Relaxed structures: Ni4GeSi

In Ni4GeSi, every Ni atom was replaced by Co, Pd or Pt. Each began in the structure of Ni4GeSi, and the atoms and the lattice relaxed within its symmetry.

Pt4GeSi (P-6m2), held on the lattice of Ni4GeSi, relaxed in PBEsol (VASP):
{"group": "P-6m2", "cell": {"a": 3.922, "c": 4.969}, "sites": [["Ge", "1c", "1/3", "2/3", 0], ["Pt", "1a", 0, 0, 0], ["Pt", "1d", "1/3", "2/3", 0.5], ["Pt", "2i", "2/3", "1/3", 0.252], ["Si", "1b", 0, 0, 0.5]]}
